Relaxed structures: Ga2PAs

In Ga2PAs, a fraction x of the As atoms was replaced by Sb. Every composition used one cell of 12 atoms with 3 of these sites, and the atoms and the lattice relaxed.

Ga2PAs (Cm), relaxed in HSE06 (our DFT code):
{"group": "Cm", "cell": {"a": 14.627, "b": 3.929, "c": 9.387, "beta": 105.84}, "sites": [["As", "2a", 0.0145, 0, 0.6525], ["As", "2a", 0.07, 0, 0.264], ["As", "2a", 0.4002, 0, 0.9319], ["Ga", "2a", 0.0581, 0.5, 0.1064], ["Ga", "2a", 0.1161, 0.5, 0.7242], ["Ga", "2a", 0.2249, 0, 0.4492], ["Ga", "2a", 0.2745, 0, 0.0606], ["Ga", "2a", 0.386, 0.5, 0.775], ["Ga", "2a", 0.4403, 0.5, 0.3845], ["P", "2a", 0.1813, 0.5, 0.9861], ["P", "2a", 0.2369, 0.5, 0.597], ["P", "2a", 0.3451, 0, 0.3206]]}

Ga2PAs (Cm), relaxed in PBEsol+D3(BJ) (GPAW):
{"group": "Cm", "cell": {"a": 14.534, "b": 3.903, "c": 9.326, "beta": 105.88}, "sites": [["As", "2a", 0.0145, 0, 0.6525], ["As", "2a", 0.07, 0, 0.2641], ["As", "2a", 0.4, 0, 0.9323], ["Ga", "2a", 0.0581, 0.5, 0.1063], ["Ga", "2a", 0.1161, 0.5, 0.7238], ["Ga", "2a", 0.2247, 0, 0.4491], ["Ga", "2a", 0.2745, 0, 0.0607], ["Ga", "2a", 0.3863, 0.5, 0.7752], ["Ga", "2a", 0.4405, 0.5, 0.3845], ["P", "2a", 0.1813, 0.5, 0.9858], ["P", "2a", 0.2368, 0.5, 0.5967], ["P", "2a", 0.3452, 0, 0.321]]}

Ga2PAs (Cm), relaxed in r2SCAN+rVV10 (our DFT code):
{"group": "Cm", "cell": {"a": 14.553, "b": 3.904, "c": 9.334, "beta": 105.93}, "sites": [["As", "2a", 0.0145, 0, 0.6526], ["As", "2a", 0.0699, 0, 0.2641], ["As", "2a", 0.4002, 0, 0.932], ["Ga", "2a", 0.0582, 0.5, 0.1064], ["Ga", "2a", 0.1162, 0.5, 0.7241], ["Ga", "2a", 0.2249, 0, 0.4491], ["Ga", "2a", 0.2746, 0, 0.0605], ["Ga", "2a", 0.3861, 0.5, 0.7749], ["Ga", "2a", 0.4404, 0.5, 0.3844], ["P", "2a", 0.1812, 0.5, 0.9861], ["P", "2a", 0.2368, 0.5, 0.597], ["P", "2a", 0.3451, 0, 0.3207]]}

Ga2PAs (Cm), relaxed in HSEsol (our DFT code):
{"group": "Cm", "cell": {"a": 14.502, "b": 3.894, "c": 9.306, "beta": 105.87}, "sites": [["As", "2a", 0.0145, 0, 0.6526], ["As", "2a", 0.07, 0, 0.264], ["As", "2a", 0.4002, 0, 0.932], ["Ga", "2a", 0.0581, 0.5, 0.1064], ["Ga", "2a", 0.1161, 0.5, 0.7241], ["Ga", "2a", 0.2248, 0, 0.4492], ["Ga", "2a", 0.2745, 0, 0.0605], ["Ga", "2a", 0.3861, 0.5, 0.775], ["Ga", "2a", 0.4403, 0.5, 0.3845], ["P", "2a", 0.1813, 0.5, 0.9861], ["P", "2a", 0.2368, 0.5, 0.5969], ["P", "2a", 0.3451, 0, 0.3207]]}

Ga6P3SbAs2 (Cm), relaxed in HSE06 (our DFT code):
{"group": "Cm", "cell": {"a": 14.834, "b": 3.981, "c": 9.517, "beta": 105.87}, "sites": [["As", "2a", 0.0172, 0, 0.6482], ["As", "2a", 0.0716, 0, 0.2671], ["Ga", "2a", 0.0632, 0.5, 0.1145], ["Ga", "2a", 0.1172, 0.5, 0.7254], ["Ga", "2a", 0.224, 0, 0.4506], ["Ga", "2a", 0.2692, 0, 0.0675], ["Ga", "2a", 0.3858, 0.5, 0.7583], ["Ga", "2a", 0.4405, 0.5, 0.3827], ["P", "2a", 0.18, 0.5, 0.9886], ["P", "2a", 0.2354, 0.5, 0.5939], ["P", "2a", 0.3447, 0, 0.324], ["Sb", "2a", 0.3992, 0, 0.9311]]}

Ga6P3SbAs2 (Cm), relaxed in PBEsol (our DFT code):
{"group": "Cm", "cell": {"a": 14.767, "b": 3.962, "c": 9.47, "beta": 105.91}, "sites": [["As", "2a", 0.0176, 0, 0.6481], ["As", "2a", 0.0716, 0, 0.267], ["Ga", "2a", 0.0633, 0.5, 0.1142], ["Ga", "2a", 0.1176, 0.5, 0.7255], ["Ga", "2a", 0.224, 0, 0.4509], ["Ga", "2a", 0.2689, 0, 0.0681], ["Ga", "2a", 0.386, 0.5, 0.7579], ["Ga", "2a", 0.4403, 0.5, 0.3822], ["P", "2a", 0.18, 0.5, 0.9885], ["P", "2a", 0.2354, 0.5, 0.5938], ["P", "2a", 0.3446, 0, 0.3245], ["Sb", "2a", 0.3988, 0, 0.9313]]}

Ga6P3SbAs2 (Cm), relaxed in PBEsol+D3(BJ) (GPAW):
{"group": "Cm", "cell": {"a": 14.716, "b": 3.949, "c": 9.439, "beta": 105.93}, "sites": [["As", "2a", 0.0178, 0, 0.648], ["As", "2a", 0.0714, 0, 0.2669], ["Ga", "2a", 0.0625, 0.5, 0.1139], ["Ga", "2a", 0.1175, 0.5, 0.7253], ["Ga", "2a", 0.2238, 0, 0.4506], ["Ga", "2a", 0.2692, 0, 0.068], ["Ga", "2a", 0.3866, 0.5, 0.7589], ["Ga", "2a", 0.4406, 0.5, 0.3824], ["P", "2a", 0.1799, 0.5, 0.9881], ["P", "2a", 0.2354, 0.5, 0.5938], ["P", "2a", 0.3449, 0, 0.3249], ["Sb", "2a", 0.3985, 0, 0.9314]]}

Ga6P3SbAs2 (Cm), relaxed in r2SCAN+rVV10 (our DFT code):
{"group": "Cm", "cell": {"a": 14.763, "b": 3.957, "c": 9.465, "beta": 105.96}, "sites": [["As", "2a", 0.0174, 0, 0.6482], ["As", "2a", 0.0715, 0, 0.2673], ["Ga", "2a", 0.0632, 0.5, 0.1146], ["Ga", "2a", 0.1174, 0.5, 0.7254], ["Ga", "2a", 0.224, 0, 0.4506], ["Ga", "2a", 0.2691, 0, 0.0676], ["Ga", "2a", 0.386, 0.5, 0.7578], ["Ga", "2a", 0.4406, 0.5, 0.3825], ["P", "2a", 0.1798, 0.5, 0.9887], ["P", "2a", 0.2353, 0.5, 0.5938], ["P", "2a", 0.3446, 0, 0.3243], ["Sb", "2a", 0.399, 0, 0.9312]]}

Ga6P3SbAs2 (Cm), relaxed in MS-PBEl (VASP):
{"group": "Cm", "cell": {"a": 14.916, "b": 3.998, "c": 9.549, "beta": 105.85}, "sites": [["As", "2a", 0.0182, 0, 0.6479], ["As", "2a", 0.0711, 0, 0.2673], ["Ga", "2a", 0.063, 0.5, 0.1153], ["Ga", "2a", 0.1184, 0.5, 0.7258], ["Ga", "2a", 0.2231, 0, 0.4507], ["Ga", "2a", 0.2685, 0, 0.0658], ["Ga", "2a", 0.387, 0.5, 0.759], ["Ga", "2a", 0.4394, 0.5, 0.382], ["P", "2a", 0.1796, 0.5, 0.9889], ["P", "2a", 0.2366, 0.5, 0.5947], ["P", "2a", 0.3436, 0, 0.3231], ["Sb", "2a", 0.3995, 0, 0.9313]]}

Ga6P3SbAs2 (Cm), relaxed in HSEsol (our DFT code):
{"group": "Cm", "cell": {"a": 14.706, "b": 3.945, "c": 9.433, "beta": 105.9}, "sites": [["As", "2a", 0.0174, 0, 0.6481], ["As", "2a", 0.0716, 0, 0.2672], ["Ga", "2a", 0.0632, 0.5, 0.1146], ["Ga", "2a", 0.1172, 0.5, 0.7254], ["Ga", "2a", 0.224, 0, 0.4506], ["Ga", "2a", 0.2691, 0, 0.0676], ["Ga", "2a", 0.386, 0.5, 0.7581], ["Ga", "2a", 0.4405, 0.5, 0.3826], ["P", "2a", 0.1799, 0.5, 0.9885], ["P", "2a", 0.2353, 0.5, 0.5939], ["P", "2a", 0.3447, 0, 0.3242], ["Sb", "2a", 0.3991, 0, 0.9312]]}

Ga6P3SbAs2 (Cm), relaxed in LDA (CP2K):
{"group": "Cm", "cell": {"a": 14.672, "b": 3.934, "c": 9.405, "beta": 105.94}, "sites": [["As", "2a", 0.0174, 0, 0.6483], ["As", "2a", 0.0714, 0, 0.267], ["Ga", "2a", 0.0632, 0.5, 0.1141], ["Ga", "2a", 0.1177, 0.5, 0.7254], ["Ga", "2a", 0.2239, 0, 0.4507], ["Ga", "2a", 0.2692, 0, 0.0677], ["Ga", "2a", 0.3859, 0.5, 0.7585], ["Ga", "2a", 0.4402, 0.5, 0.3824], ["P", "2a", 0.1801, 0.5, 0.9885], ["P", "2a", 0.2355, 0.5, 0.5939], ["P", "2a", 0.3444, 0, 0.3244], ["Sb", "2a", 0.399, 0, 0.9312]]}

Ga6P3Sb2As (Cm), relaxed in PBEsol (our DFT code):
{"group": "Cm", "cell": {"a": 14.98, "b": 4.013, "c": 9.57, "beta": 105.9}, "sites": [["As", "2a", 0.3969, 0, 0.9353], ["Ga", "2a", 0.0581, 0.5, 0.0877], ["Ga", "2a", 0.1267, 0.5, 0.7268], ["Ga", "2a", 0.2299, 0, 0.4575], ["Ga", "2a", 0.2733, 0, 0.0635], ["Ga", "2a", 0.3815, 0.5, 0.7852], ["Ga", "2a", 0.4303, 0.5, 0.3772], ["P", "2a", 0.1851, 0.5, 0.9837], ["P", "2a", 0.2418, 0.5, 0.5994], ["P", "2a", 0.3404, 0, 0.3191], ["Sb", "2a", 0.0146, 0, 0.656], ["Sb", "2a", 0.0692, 0, 0.2607]]}

Ga6P3Sb2As (Cm), relaxed in r2SCAN (our DFT code):
{"group": "Cm", "cell": {"a": 15.031, "b": 4.024, "c": 9.602, "beta": 105.92}, "sites": [["As", "2a", 0.397, 0, 0.9347], ["Ga", "2a", 0.0579, 0.5, 0.0882], ["Ga", "2a", 0.1265, 0.5, 0.7273], ["Ga", "2a", 0.2299, 0, 0.4572], ["Ga", "2a", 0.2736, 0, 0.0629], ["Ga", "2a", 0.3817, 0.5, 0.7848], ["Ga", "2a", 0.4305, 0.5, 0.3774], ["P", "2a", 0.1849, 0.5, 0.9841], ["P", "2a", 0.2416, 0.5, 0.5999], ["P", "2a", 0.3405, 0, 0.3189], ["Sb", "2a", 0.0147, 0, 0.6559], ["Sb", "2a", 0.0691, 0, 0.2607]]}

Ga6P3Sb2As (Cm), relaxed in r2SCAN+rVV10 (our DFT code):
{"group": "Cm", "cell": {"a": 14.982, "b": 4.008, "c": 9.568, "beta": 105.95}, "sites": [["As", "2a", 0.3969, 0, 0.9349], ["Ga", "2a", 0.0579, 0.5, 0.0879], ["Ga", "2a", 0.1266, 0.5, 0.727], ["Ga", "2a", 0.23, 0, 0.4572], ["Ga", "2a", 0.2736, 0, 0.063], ["Ga", "2a", 0.3817, 0.5, 0.785], ["Ga", "2a", 0.4305, 0.5, 0.3772], ["P", "2a", 0.1849, 0.5, 0.984], ["P", "2a", 0.2417, 0.5, 0.5998], ["P", "2a", 0.3404, 0, 0.3189], ["Sb", "2a", 0.0146, 0, 0.656], ["Sb", "2a", 0.0691, 0, 0.2609]]}

Ga6P3Sb2As (Cm), relaxed in HSEsol (our DFT code):
{"group": "Cm", "cell": {"a": 14.917, "b": 3.995, "c": 9.532, "beta": 105.88}, "sites": [["As", "2a", 0.397, 0, 0.9349], ["Ga", "2a", 0.0578, 0.5, 0.0881], ["Ga", "2a", 0.1263, 0.5, 0.7271], ["Ga", "2a", 0.2299, 0, 0.4571], ["Ga", "2a", 0.2736, 0, 0.0631], ["Ga", "2a", 0.3817, 0.5, 0.7849], ["Ga", "2a", 0.4307, 0.5, 0.3775], ["P", "2a", 0.185, 0.5, 0.9841], ["P", "2a", 0.2416, 0.5, 0.5996], ["P", "2a", 0.3407, 0, 0.319], ["Sb", "2a", 0.0146, 0, 0.6559], ["Sb", "2a", 0.0693, 0, 0.2608]]}

Ga6P3Sb2As (Cm), relaxed in LDA (CP2K):
{"group": "Cm", "cell": {"a": 14.876, "b": 3.984, "c": 9.503, "beta": 105.96}, "sites": [["As", "2a", 0.397, 0, 0.935], ["Ga", "2a", 0.0581, 0.5, 0.0884], ["Ga", "2a", 0.1263, 0.5, 0.7269], ["Ga", "2a", 0.2298, 0, 0.4571], ["Ga", "2a", 0.2735, 0, 0.0634], ["Ga", "2a", 0.3816, 0.5, 0.7846], ["Ga", "2a", 0.4307, 0.5, 0.3774], ["P", "2a", 0.185, 0.5, 0.984], ["P", "2a", 0.2414, 0.5, 0.5994], ["P", "2a", 0.3406, 0, 0.3193], ["Sb", "2a", 0.0147, 0, 0.656], ["Sb", "2a", 0.0692, 0, 0.2606]]}

Ga2PSb (Cm), relaxed in HSE06 (our DFT code):
{"group": "Cm", "cell": {"a": 15.263, "b": 4.086, "c": 9.739, "beta": 105.85}, "sites": [["Ga", "2a", 0.0642, 0.5, 0.0962], ["Ga", "2a", 0.1267, 0.5, 0.729], ["Ga", "2a", 0.2282, 0, 0.4577], ["Ga", "2a", 0.2695, 0, 0.0698], ["Ga", "2a", 0.3806, 0.5, 0.7684], ["Ga", "2a", 0.4306, 0.5, 0.3761], ["P", "2a", 0.1848, 0.5, 0.9866], ["P", "2a", 0.2391, 0.5, 0.5964], ["P", "2a", 0.34, 0, 0.3225], ["Sb", "2a", 0.0169, 0, 0.652], ["Sb", "2a", 0.0702, 0, 0.263], ["Sb", "2a", 0.3972, 0, 0.9343]]}

Ga2PSb (Cm), relaxed in PBEsol (our DFT code):
{"group": "Cm", "cell": {"a": 15.195, "b": 4.065, "c": 9.689, "beta": 105.86}, "sites": [["Ga", "2a", 0.0645, 0.5, 0.0954], ["Ga", "2a", 0.1274, 0.5, 0.7289], ["Ga", "2a", 0.2281, 0, 0.4581], ["Ga", "2a", 0.2691, 0, 0.0707], ["Ga", "2a", 0.3807, 0.5, 0.7683], ["Ga", "2a", 0.43, 0.5, 0.3755], ["P", "2a", 0.1852, 0.5, 0.9861], ["P", "2a", 0.2392, 0.5, 0.5962], ["P", "2a", 0.3396, 0, 0.323], ["Sb", "2a", 0.0171, 0, 0.6519], ["Sb", "2a", 0.0701, 0, 0.2629], ["Sb", "2a", 0.397, 0, 0.9351]]}

Ga2PSb (Cm), relaxed in r2SCAN (our DFT code):
{"group": "Cm", "cell": {"a": 15.249, "b": 4.079, "c": 9.725, "beta": 105.91}, "sites": [["Ga", "2a", 0.0642, 0.5, 0.0961], ["Ga", "2a", 0.127, 0.5, 0.729], ["Ga", "2a", 0.2283, 0, 0.4578], ["Ga", "2a", 0.2694, 0, 0.0698], ["Ga", "2a", 0.3806, 0.5, 0.7683], ["Ga", "2a", 0.4305, 0.5, 0.3759], ["P", "2a", 0.1847, 0.5, 0.9866], ["P", "2a", 0.2392, 0.5, 0.5965], ["P", "2a", 0.3398, 0, 0.3225], ["Sb", "2a", 0.017, 0, 0.6521], ["Sb", "2a", 0.0701, 0, 0.2631], ["Sb", "2a", 0.3971, 0, 0.9342]]}

Ga2PSb (Cm), relaxed in PBEsol+D3(BJ) (GPAW):
{"group": "Cm", "cell": {"a": 15.101, "b": 4.042, "c": 9.633, "beta": 105.92}, "sites": [["Ga", "2a", 0.0638, 0.5, 0.0959], ["Ga", "2a", 0.1267, 0.5, 0.728], ["Ga", "2a", 0.2277, 0, 0.4576], ["Ga", "2a", 0.2691, 0, 0.0705], ["Ga", "2a", 0.3817, 0.5, 0.7692], ["Ga", "2a", 0.4309, 0.5, 0.3759], ["P", "2a", 0.185, 0.5, 0.9857], ["P", "2a", 0.2391, 0.5, 0.5956], ["P", "2a", 0.3402, 0, 0.3234], ["Sb", "2a", 0.0171, 0, 0.6517], ["Sb", "2a", 0.07, 0, 0.2631], ["Sb", "2a", 0.3966, 0, 0.9353]]}

Ga2PSb (Cm), relaxed in r2SCAN+rVV10 (our DFT code):
{"group": "Cm", "cell": {"a": 15.197, "b": 4.062, "c": 9.688, "beta": 105.95}, "sites": [["Ga", "2a", 0.0643, 0.5, 0.0959], ["Ga", "2a", 0.1272, 0.5, 0.729], ["Ga", "2a", 0.2282, 0, 0.4579], ["Ga", "2a", 0.2694, 0, 0.07], ["Ga", "2a", 0.3808, 0.5, 0.7682], ["Ga", "2a", 0.4304, 0.5, 0.3757], ["P", "2a", 0.1848, 0.5, 0.9865], ["P", "2a", 0.2392, 0.5, 0.5964], ["P", "2a", 0.3397, 0, 0.3227], ["Sb", "2a", 0.017, 0, 0.6521], ["Sb", "2a", 0.07, 0, 0.2632], ["Sb", "2a", 0.397, 0, 0.9345]]}

Ga2PSb (Cm), relaxed in HSEsol (our DFT code):
{"group": "Cm", "cell": {"a": 15.127, "b": 4.046, "c": 9.65, "beta": 105.87}, "sites": [["Ga", "2a", 0.0641, 0.5, 0.096], ["Ga", "2a", 0.1269, 0.5, 0.729], ["Ga", "2a", 0.2282, 0, 0.4579], ["Ga", "2a", 0.2693, 0, 0.07], ["Ga", "2a", 0.3808, 0.5, 0.7684], ["Ga", "2a", 0.4306, 0.5, 0.3759], ["P", "2a", 0.1849, 0.5, 0.9864], ["P", "2a", 0.2391, 0.5, 0.5963], ["P", "2a", 0.3399, 0, 0.3227], ["Sb", "2a", 0.017, 0, 0.652], ["Sb", "2a", 0.0702, 0, 0.2631], ["Sb", "2a", 0.3971, 0, 0.9345]]}

Ga2PSb (Cm), relaxed in LDA (CP2K):
{"group": "Cm", "cell": {"a": 15.079, "b": 4.035, "c": 9.619, "beta": 105.92}, "sites": [["Ga", "2a", 0.0642, 0.5, 0.0959], ["Ga", "2a", 0.1271, 0.5, 0.729], ["Ga", "2a", 0.228, 0, 0.4577], ["Ga", "2a", 0.2693, 0, 0.0702], ["Ga", "2a", 0.3808, 0.5, 0.7684], ["Ga", "2a", 0.4305, 0.5, 0.3759], ["P", "2a", 0.1849, 0.5, 0.9864], ["P", "2a", 0.2391, 0.5, 0.5962], ["P", "2a", 0.3399, 0, 0.3229], ["Sb", "2a", 0.0171, 0, 0.6521], ["Sb", "2a", 0.0701, 0, 0.2628], ["Sb", "2a", 0.397, 0, 0.9345]]}
